Computed properties of Rb5CuBiSb (R3m)

This crystal was modelled from Rb5CuSb2 (R-3m) by replacing 50% of the Sb by Bi in an ordered pattern.

Method
The geometry is from HSE06 (VASP, 500 eV cutoff) under symmetry constraints. Single-point runs followed with rSCAN (GPAW). Values from r2SCAN (VASP) and the machine-learned potential PET-OMat-S+D3(BJ) follow a separate relaxation.

Computing times, on virtual CPUs of a shared Intel Xeon server
Method | k-points | One run
HSE06 (VASP) | 2×2×2 | not given
r2SCAN (VASP) | 5×5×5 | not given
rSCAN (GPAW) | 5×5×5 | 21 min on 6 CPUs
TASK (GPAW) | 5×5×5 | 18 min on 2 CPUs
r2SCAN0 (VASP) | 3×3×3 | not given
PET-OMat-S+D3(BJ) | n/a | under 1 s on 1 CPU
One run is the wall time to compute the 8-atom cell from scratch, at fixed geometry with those k-points, plus any analysis of its bands, orbitals and charges, which differs between methods. Semilocal runs correct the energies, forces and stresses of HSE06 (VASP) for a coarse k-mesh, and a single run's time leaves them out.

Spin-orbit coupling is left out of the properties listed below, though the crystal holds Bi and Sb. The HSE06 k-mesh is coarse, which can put its gap about 0.1 eV off.

Properties
Property | HSE06 | r2SCAN | PET-OMat-S+D3(BJ) | rSCAN
Band gap (eV) | 0.96 | 0.86 | n/a | 0.78
Formation energy (eV/atom) | −0.373 | −0.433 | −0.278 | n/a
Volume per atom (Å³) | 41.62 | 41.03 | 39.71 | n/a
Bulk modulus (GPa) | 13 | 15 | 15 | n/a
Harmonic-mean electron mass (m_e) | n/a | 0.186 | n/a | n/a
Shear modulus (GPa) | 5 | 5 | 6 | n/a

In HSE06 the gap is indirect. TASK in the program GPAW disagrees on the band gap, giving 2.16 eV. r2SCAN0 typically makes a semiconductor's gap 0.7 eV too wide. The hybrid r2SCAN0 in the program VASP disagrees on the band gap, giving 1.83 eV.

Stability
At 0 K, PBEsol in the program VASP finds no imaginary vibration at the zone centre.

Structure
Trigonal, R3m (No. 160, hexagonal axes), with a = 6.269 Å, c = 29.351 Å
Cu 3a (0, 0, 0.5021)
Rb 3a (0, 0, 0.9990), 3a (0, 0, 0.1365), 3a (0, 0, 0.8632), 3a (0, 0, 0.2825), 3a (0, 0, 0.7156)
Bi 3a (0, 0, 0.4137)
Sb 3a (0, 0, 0.5874)